Relaxed structures: Pb4SSe3

The S and Se atoms of Pb4SSe3 were arranged in different patterns on the sites that they share. All patterns used one cell of 16 atoms with 8 of these sites, and the atoms and the lattice relaxed.

Pb4SSe3 (P4/mmm), relaxed in PBEsol (Quantum ESPRESSO):
{"group": "P4/mmm", "cell": {"a": 4.249, "c": 12.182}, "sites": [["Pb", "1c", 0.5, 0.5, 0], ["Pb", "1d", 0.5, 0.5, 0.5], ["Pb", "2g", 0, 0, 0.2551], ["S", "1b", 0, 0, 0.5], ["Se", "1a", 0, 0, 0], ["Se", "2h", 0.5, 0.5, 0.2513]]}
